In5N2PAs2 (Cm)

In5N2PAs2 was modelled from B5N2PAs2 (Cm; itself made from BAs by substitution) by replacing B by In.

Method
r2SCAN: meta-GGA DFT (our DFT code), gave the structure
PBEsol: plane-wave DFT (our DFT code), relaxed for itself
HISS+SOC: hybrid DFT (our DFT code), relaxed for itself

Computing times, on virtual CPUs of a shared AMD EPYC server
Method | k-points | One run
r2SCAN (our DFT code) | 7×7×7 | 2.3 min on 2 CPUs
PBEsol (our DFT code) | 7×7×7 | 2.9 min on 1 CPU
TASK (VASP) | 7×7×7 | not given
r2SCAN+SOC (our DFT code) | 7×7×7 | 3.6 min on 4 CPUs
HSE06 (VASP) | 4×4×4 | not given
HISS+SOC (our DFT code) | 4×4×4 | 6.6 min on 16 CPUs
One run is the wall time to compute the 10-atom cell from scratch, at fixed geometry with those k-points, plus any analysis of its bands, orbitals and charges, which differs between methods. Semilocal runs correct the energies, forces and stresses of HISS+SOC (our DFT code) for a coarse k-mesh, and a single run's time leaves them out.

The formation energy's elemental references include orthorhombic P. HISS is a doubly range-separated hybrid on PBE, with exact exchange only at middle range.

Structure
The crystal is monoclinic (Cm). Its primitive cell in JSON:
{"lattice_angstrom": [[0.0, -3.9742, 0.0], [-6.554, 1.9871, 0.0556], [-1.7151, 1.9871, -8.4062]], "species": ["In", "In", "In", "In", "In", "N", "N", "P", "As", "As"], "fractional": [[0.8346, 0.1846, 0.4847], [0.3571, 0.9166, 0.7976], [0.0105, 0.771, 0.25], [0.5938, 0.5015, 0.686], [0.204, 0.3821, 0.0259], [0.1852, 0.5795, 0.7909], [0.4054, 0.2033, 0.6075], [0.8039, 0.4048, 0.203], [0.9855, 0.002, 0.9689], [0.6201, 0.8046, 0.4356]]}

Stability
At 0 K, r2SCAN finds no imaginary vibration at the zone centre.

Properties
Property | Method and value
Band gap (eV) | r2SCAN gives 0.00, PBEsol gives 0.00, HISS+SOC gives 0.30
Formation energy (eV/atom) | r2SCAN gives −0.132, PBEsol gives 0.007
Volume per atom (Å³) | r2SCAN gives 21.93, PBEsol gives 21.69, HISS+SOC gives 21.32
Harmonic-mean electron mass (m_e) | HISS+SOC gives 0.049

It has no band gap in r2SCAN.